Relaxed structures: ScInN2

Films of ScInN2 with (010) faces were cut to different thicknesses. Each has the bulk's composition, and bare surfaces. Indices refer to the conventional cell of the ordered crystal (C2/m). On the cubic axes of the simpler crystal in which Sc and In aren't told apart, (010) is of the type {110}. The in-plane lattice was held at the bulk's, and all atoms relaxed.

ScInN2 (C2/m), relaxed in r2SCAN:
{"group": "C2/m", "cell": {"a": 10.739, "b": 3.245, "c": 5.593, "beta": 99.35}, "sites": [["In", "4i", 0.1257, 0.5, 0.8719], ["N", "2a", 0, 0, 0], ["N", "2d", 0, 0.5, 0.5], ["N", "4i", 0.2466, 0.5, 0.2606], ["Sc", "4i", 0.1245, 0, 0.3734]]}

The (010) surface of ScInN2 (C2/m), 4.8 Å film, relaxed in r2SCAN:
24
Lattice="5.5927 -0.0069 0 -1.7321 10.599 0 0 0 16.2328" pbc="T T F"
In 4.697 1.292 6.451
N 0.936 2.634 6.538
N -0.866 5.299 6.546
N 2.924 7.958 6.538
In -0.836 9.3 6.451
Sc 2.951 4.013 6.622
Sc 0.91 6.579 6.622
N 2.796 -0.003 6.661
N 0 0 8.116
Sc 1.811 1.327 8.116
N 3.553 2.751 8.116
In 0.06 3.941 8.116
N 1.93 5.296 8.116
In 3.801 6.651 8.116
N 0.308 7.841 8.116
Sc 2.049 9.265 8.116
N 2.796 -0.003 9.572
Sc 2.951 4.013 9.61
Sc 0.91 6.579 9.61
N 0.936 2.634 9.695
N -0.866 5.299 9.687
N 2.924 7.958 9.695
In 4.697 1.292 9.782
In -0.836 9.3 9.782

The (010) surface of ScInN2 (C2/m), 6.5 Å film, relaxed in r2SCAN:
32
Lattice="5.5927 -0.0069 0 -1.7321 10.599 0 0 0 17.8492" pbc="T T F"
N -0.866 5.299 6.454
In 4.663 1.295 6.595
N 0.946 2.555 6.554
Sc 2.928 4.002 6.626
Sc 0.932 6.59 6.626
N 2.915 8.037 6.554
In -0.803 9.297 6.595
N 2.796 -0.003 6.703
In 0.056 3.973 7.931
N 1.93 5.296 7.926
In 3.805 6.619 7.931
Sc 1.826 1.341 8.004
N 3.641 2.695 8.015
N 0.22 7.898 8.015
Sc 2.034 9.251 8.004
N 0 0 8.175
N -0.866 5.299 9.675
N 1.086 2.598 9.834
Sc 2.9 3.952 9.845
Sc 0.96 6.64 9.845
N 2.775 7.994 9.834
N 2.796 -0.003 9.924
In 4.671 1.319 9.918
In -0.81 9.273 9.918
N 1.93 5.296 11.146
Sc 1.798 1.291 11.223
Sc 2.062 9.301 11.223
N 3.781 2.738 11.296
In 0.063 3.998 11.254
In 3.797 6.594 11.254
N 0.079 7.855 11.296
N 0 0 11.395

The (010) surface of ScInN2 (C2/m), 8.1 Å film, relaxed in r2SCAN:
40
Lattice="5.5927 -0.0069 0 -1.7321 10.599 0 0 0 19.4656" pbc="T T F"
In 4.66 1.304 6.491
N 0.905 2.574 6.542
N -0.866 5.299 6.521
N 2.955 8.018 6.542
In -0.8 9.288 6.491
Sc 2.957 4.026 6.647
Sc 0.904 6.566 6.647
N 2.796 -0.003 6.658
Sc 1.811 1.31 8.036
In 0.053 3.954 8.034
N 1.93 5.296 8.034
In 3.808 6.638 8.034
Sc 2.049 9.282 8.036
N 0 0 8.104
N 3.594 2.712 8.073
N 0.267 7.88 8.073
N 2.796 -0.003 9.733
In 4.633 1.322 9.733
N 0.962 2.65 9.733
Sc 2.827 3.948 9.733
N -0.866 5.299 9.733
Sc 1.033 6.644 9.733
N 2.899 7.942 9.733
In -0.772 9.27 9.733
N 0 0 11.362
Sc 1.811 1.31 11.43
N 3.594 2.712 11.393
In 0.053 3.954 11.432
N 1.93 5.296 11.431
In 3.808 6.638 11.432
N 0.267 7.88 11.393
Sc 2.049 9.282 11.43
N 2.796 -0.003 12.807
Sc 2.957 4.026 12.818
Sc 0.904 6.566 12.818
N 0.905 2.574 12.924
N -0.866 5.299 12.945
N 2.955 8.018 12.924
In 4.66 1.304 12.974
In -0.8 9.288 12.974
